Relaxed structures: AgCuGa2O4

Biaxial strain was applied to AgCuGa2O4 in the (0001) plane. Positive strain is tensile. The atoms and the rest of the lattice relaxed, so that the only stress is the imposed one.

AgCuGa2O4 (P-6m2), relaxed in LDA+U (VASP):
{"group": "P-6m2", "cell": {"a": 2.95, "c": 11.725}, "sites": [["Ag", "1e", "2/3", "1/3", 0], ["Cu", "1b", 0, 0, 0.5], ["Ga", "2h", "1/3", "2/3", 0.2606], ["O", "2g", 0, 0, 0.3465], ["O", "2i", "2/3", "1/3", 0.1753]]}

AgCuGa2O4 (P-6m2), -1.2% biaxial strain in the (0001) plane, relaxed in HSE06 (our DFT code):
{"group": "P-6m2", "cell": {"a": 2.953, "c": 11.95}, "sites": [["Ag", "1e", "2/3", "1/3", 0], ["Cu", "1b", 0, 0, 0.5], ["Ga", "2h", "1/3", "2/3", 0.2601], ["O", "2g", 0, 0, 0.3448], ["O", "2i", "2/3", "1/3", 0.1755]]}

AgCuGa2O4 (P-6m2), -1.2% biaxial strain in the (0001) plane, relaxed in PBEsol (our DFT code):
{"group": "P-6m2", "cell": {"a": 2.943, "c": 11.935}, "sites": [["Ag", "1e", "2/3", "1/3", 0], ["Cu", "1b", 0, 0, 0.5], ["Ga", "2h", "1/3", "2/3", 0.2599], ["O", "2g", 0, 0, 0.3457], ["O", "2i", "2/3", "1/3", 0.1746]]}

AgCuGa2O4 (P-6m2), -1.2% biaxial strain in the (0001) plane, relaxed in r2SCAN (our DFT code):
{"group": "P-6m2", "cell": {"a": 2.94, "c": 11.978}, "sites": [["Ag", "1e", "2/3", "1/3", 0], ["Cu", "1b", 0, 0, 0.5], ["Ga", "2h", "1/3", "2/3", 0.2604], ["O", "2g", 0, 0, 0.3455], ["O", "2i", "2/3", "1/3", 0.1756]]}

AgCuGa2O4 (P-6m2), -2.4% biaxial strain in the (0001) plane, relaxed in HSE06 (our DFT code):
{"group": "P-6m2", "cell": {"a": 2.918, "c": 12.002}, "sites": [["Ag", "1e", "2/3", "1/3", 0], ["Cu", "1b", 0, 0, 0.5], ["Ga", "2h", "1/3", "2/3", 0.26], ["O", "2g", 0, 0, 0.3454], ["O", "2i", "2/3", "1/3", 0.1747]]}

AgCuGa2O4 (P-6m2), -2.4% biaxial strain in the (0001) plane, relaxed in PBEsol (our DFT code):
{"group": "P-6m2", "cell": {"a": 2.907, "c": 11.993}, "sites": [["Ag", "1e", "2/3", "1/3", 0], ["Cu", "1b", 0, 0, 0.5], ["Ga", "2h", "1/3", "2/3", 0.2599], ["O", "2g", 0, 0, 0.3464], ["O", "2i", "2/3", "1/3", 0.1738]]}

AgCuGa2O4 (P-6m2), -2.4% biaxial strain in the (0001) plane, relaxed in r2SCAN (our DFT code):
{"group": "P-6m2", "cell": {"a": 2.904, "c": 12.033}, "sites": [["Ag", "1e", "2/3", "1/3", 0], ["Cu", "1b", 0, 0, 0.5], ["Ga", "2h", "1/3", "2/3", 0.2603], ["O", "2g", 0, 0, 0.3461], ["O", "2i", "2/3", "1/3", 0.1749]]}

AgCuGa2O4 (P-6m2), -3.6% biaxial strain in the (0001) plane, relaxed in HSE06 (our DFT code):
{"group": "P-6m2", "cell": {"a": 2.882, "c": 12.055}, "sites": [["Ag", "1e", "2/3", "1/3", 0], ["Cu", "1b", 0, 0, 0.5], ["Ga", "2h", "1/3", "2/3", 0.2599], ["O", "2g", 0, 0, 0.346], ["O", "2i", "2/3", "1/3", 0.174]]}

AgCuGa2O4 (P-6m2), -3.6% biaxial strain in the (0001) plane, relaxed in PBEsol (our DFT code):
{"group": "P-6m2", "cell": {"a": 2.871, "c": 12.052}, "sites": [["Ag", "1e", "2/3", "1/3", 0], ["Cu", "1b", 0, 0, 0.5], ["Ga", "2h", "1/3", "2/3", 0.2598], ["O", "2g", 0, 0, 0.347], ["O", "2i", "2/3", "1/3", 0.1731]]}

AgCuGa2O4 (P-6m2), -3.6% biaxial strain in the (0001) plane, relaxed in r2SCAN (our DFT code):
{"group": "P-6m2", "cell": {"a": 2.868, "c": 12.088}, "sites": [["Ag", "1e", "2/3", "1/3", 0], ["Cu", "1b", 0, 0, 0.5], ["Ga", "2h", "1/3", "2/3", 0.2602], ["O", "2g", 0, 0, 0.3466], ["O", "2i", "2/3", "1/3", 0.1741]]}

AgCuGa2O4 (P-6m2), -3.6% biaxial strain in the (0001) plane, relaxed in LDA+U (VASP):
{"group": "P-6m2", "cell": {"a": 2.844, "c": 11.899}, "sites": [["Ag", "1e", "2/3", "1/3", 0], ["Cu", "1b", 0, 0, 0.5], ["Ga", "2h", "1/3", "2/3", 0.2605], ["O", "2g", 0, 0, 0.3485], ["O", "2i", "2/3", "1/3", 0.1731]]}

AgCuGa2O4 (P-6m2), -3.6% biaxial strain in the (0001) plane, relaxed in LDA (SIESTA):
{"group": "P-6m2", "cell": {"a": 2.845, "c": 11.992}, "sites": [["Ag", "1e", "2/3", "1/3", 0], ["Cu", "1b", 0, 0, 0.5], ["Ga", "2h", "1/3", "2/3", 0.2598], ["O", "2g", 0, 0, 0.3473], ["O", "2i", "2/3", "1/3", 0.1726]]}

AgCuGa2O4 (P-6m2), -3.6% biaxial strain in the (0001) plane, other dimensions held, relaxed in HSE06 (our DFT code):
{"group": "P-6m2", "cell": {"a": 2.882, "c": 11.897}, "sites": [["Ag", "1e", "2/3", "1/3", 0], ["Cu", "1b", 0, 0, 0.5], ["Ga", "2h", "1/3", "2/3", 0.2598], ["O", "2g", 0, 0, 0.3457], ["O", "2i", "2/3", "1/3", 0.1739]]}

AgCuGa2O4 (P-6m2), -3.6% biaxial strain in the (0001) plane, other dimensions held, relaxed in PBEsol (our DFT code):
{"group": "P-6m2", "cell": {"a": 2.871, "c": 11.876}, "sites": [["Ag", "1e", "2/3", "1/3", 0], ["Cu", "1b", 0, 0, 0.5], ["Ga", "2h", "1/3", "2/3", 0.2596], ["O", "2g", 0, 0, 0.3466], ["O", "2i", "2/3", "1/3", 0.173]]}

AgCuGa2O4 (P-6m2), -3.6% biaxial strain in the (0001) plane, other dimensions held, relaxed in r2SCAN (our DFT code):
{"group": "P-6m2", "cell": {"a": 2.868, "c": 11.923}, "sites": [["Ag", "1e", "2/3", "1/3", 0], ["Cu", "1b", 0, 0, 0.5], ["Ga", "2h", "1/3", "2/3", 0.2601], ["O", "2g", 0, 0, 0.3463], ["O", "2i", "2/3", "1/3", 0.174]]}
